Orthorhombic Zr2MoWSi8 from first principles

This crystal was modelled from TiWSi4 (F222; itself made from TiSi2 by substitution) by replacing 50% of the W by Mo in an ordered pattern, then replacing Ti by Zr.

PBE: plane-wave DFT (VASP), gave the structure
MACE-MPA-0: machine-learned potential, relaxed for itself

Computing times, on virtual CPUs of a shared server
Method | k-points | One run
PBE (VASP) | 7×6×6 | 4.4 min on 1 CPU
TPSS (VASP) | 7×6×6 | 4.3 min on 6 CPUs
MACE-MPA-0 | n/a | under 1 s on 1 CPU
One run is the wall time to compute the 12-atom cell from scratch, at fixed geometry with those k-points, plus any analysis of its bands, orbitals and charges, which differs between methods.

The density of states is a broadened average over interpolated bands, and can be 20% or more from the value at the Fermi level itself.

The crystal is orthorhombic (C222). Its primitive cell in POSCAR format:
Zr2MoWSi8
1.0
4.8516 0 0
0 4.3046 -4.3444
0 4.3046 4.3444
Si Zr Mo W
8 2 1 1
Direct
0.5 0.3508 0.3508
0 0.8503 0.8503
0.5 0.6492 0.6492
0 0.1497 0.1497
0.2508 0.8495 0.3492
0.7492 0.3492 0.8495
0.2508 0.1505 0.6508
0.7492 0.6508 0.1505
0.7509 0 0.5
0.2491 0.5 0
0.5 0 0
0 0.5 0.5

Property | Method and value
Formation energy (eV/atom) | PBE gives −0.417, MACE-MPA-0 gives −0.375
Volume per atom (Å³) | PBE gives 15.12, MACE-MPA-0 gives 14.99
Bulk modulus (GPa) | MACE-MPA-0 gives 177
Density of states within 0.4 eV of E_F (states/eV per atom) | PBE gives 0.31

It has no band gap in PBE.

At 0 K, MACE-MPA-0 finds no imaginary vibration in a supercell of 24 atoms.